Tetragonal Ti3NbMoAl from first principles

Ti3NbMoAl was derived from Ti3Mo2Al (P4/mmm) by replacing 50% of the Mo by W in an ordered pattern, then replacing W by Nb.

Method
We optimised the atoms and lattice with plane-wave r2SCAN, keeping the symmetry. For comparison we relaxed it with the hybrid HSE06, PBEsol and the machine-learned potential PET-MAD-S 1.6.

Computing times, on virtual CPUs of a shared AMD EPYC server
Method | k-points | One run
r2SCAN | 7×7×7 | 84 s on 1 CPU
PBEsol | 7×7×7 | 43 s on 1 CPU
HSE06 | 7×7×7 | 58 s on 12 CPUs
HISS | 7×7×7 | 71 s on 12 CPUs
PET-MAD-S 1.6 | n/a | under 1 s on 1 CPU
One run is the wall time to compute the 12-atom cell from scratch, at fixed geometry with those k-points, plus any analysis of its bands, orbitals and charges, which differs between methods.

HSE06 tends to make a metal's bands too wide and its moments too large, so a GGA is often nearer to measurement. The density of states is a broadened average over interpolated bands, and can be 20% or more from the value at the Fermi level itself.

Structure
data_Ti3NbMoAl
_symmetry_space_group_name_H-M 'I4/mmm'
_symmetry_Int_Tables_number 139
_cell_length_a 4.623
_cell_length_b 4.623
_cell_length_c 18.538
_cell_angle_alpha 90
_cell_angle_beta 90
_cell_angle_gamma 90
loop_
_atom_site_label
_atom_site_fract_x
_atom_site_fract_y
_atom_site_fract_z
Al1 0 0 0.5
Al2 0 0 0
Ti1 0 0.5 0.25
Ti2 0 0.5 0.0872
Nb1 0 0 0.3363
Mo1 0 0 0.1636

Properties
Property | r2SCAN | HSE06 | PBEsol | PET-MAD-S 1.6
Formation energy (eV/atom) | −0.167 | −0.138 | −0.168 | −0.162
Volume per atom (Å³) | 16.51 | 16.43 | 16.09 | 16.58
Bulk modulus (GPa) | n/a | n/a | 142 | 127
Density of states within 0.4 eV of E_F (states/eV per atom) | 1.19 | 0.96 | 1.22 | n/a
Shear modulus (GPa) | n/a | n/a | 42 | 20
Debye temperature from elasticity (K) | n/a | n/a | 348 | 239
Highest phonon at Γ (cm⁻¹) | 319 | 307 | 319 | 312

It has no band gap in r2SCAN. It has none in HSE06 or HISS either.

Stability
At 0 K, r2SCAN finds no imaginary vibration at the zone centre, though HSE06 finds it unstable, with imaginary vibration at the zone centre (down to 132i cm⁻¹).